Relaxed structures: W2CoNi

Films of W2CoNi with (110) faces were cut to different thicknesses. Each has the bulk's composition, and bare surfaces. Indices refer to the conventional cell of the ordered crystal (Pmmm). On the tetragonal axes of the simpler crystal in which Co and Ni aren't told apart, (110) is of the type {101}. The in-plane lattice was held at the bulk's, and all atoms relaxed.

The (110) surface of W2CoNi (Pmmm), 4.3 Å film, relaxed in PBE (GPAW):
8
Lattice="5.3288 0 0 0 4.5891 0 0 0 15.1717" pbc="T T F"
Ni 0 3.37 6.224
Co 2.664 3.379 6.279
W 1.357 1.077 6.788
W 3.972 1.077 6.788
W 1.357 3.439 8.384
W 3.972 3.439 8.384
Ni 0 1.146 8.947
Co 2.664 1.137 8.893

The (110) surface of W2CoNi (Pmmm), 6.5 Å film, relaxed in PBE (GPAW):
12
Lattice="5.3288 0 0 0 4.5891 0 0 0 17.3434" pbc="T T F"
Ni 0 3.087 6.521
W 1.358 0.798 6.571
W 3.971 0.798 6.571
Co 2.664 3.102 6.585
Ni 0 1.48 8.672
Co 2.664 1.48 8.672
W 1.335 3.775 8.672
W 3.994 3.775 8.672
W 1.358 2.163 10.772
W 3.971 2.163 10.772
Co 2.664 4.448 10.758
Ni 0 4.463 10.822

The (110) surface of W2CoNi (Pmmm), 8.7 Å film, relaxed in PBE (GPAW):
16
Lattice="5.3288 0 0 0 4.5891 0 0 0 19.5151" pbc="T T F"
Ni 0 3.069 6.525
W 1.357 0.788 6.574
W 3.972 0.788 6.574
Co 2.664 3.094 6.575
W 1.341 3.746 8.627
W 3.988 3.746 8.627
Co 2.664 1.444 8.694
Ni 0 1.45 8.713
Ni 0 4.546 10.802
Co 2.664 4.552 10.821
W 1.341 2.25 10.888
W 3.988 2.25 10.888
W 1.357 0.619 12.941
W 3.972 0.619 12.941
Co 2.664 2.902 12.94
Ni 0 2.927 12.991

The (110) surface of W2CoNi (Pmmm), 10.9 Å film, relaxed in PBE (GPAW):
20
Lattice="5.3288 0 0 0 4.5891 0 0 0 21.6868" pbc="T T F"
Ni 0 3.075 6.523
W 1.355 0.786 6.576
W 3.973 0.786 6.576
Co 2.664 3.086 6.582
W 1.342 3.773 8.637
W 3.987 3.773 8.637
Co 2.664 1.447 8.692
Ni 0 1.454 8.71
W 1.348 2.221 10.843
W 3.981 2.221 10.843
Ni 0 4.515 10.843
Co 2.664 4.515 10.843
W 1.342 0.668 13.05
W 3.987 0.668 13.05
Ni 0 2.987 12.977
Co 2.664 2.995 12.995
Co 2.664 1.355 15.104
W 1.355 3.655 15.111
W 3.973 3.655 15.111
Ni 0 1.366 15.164
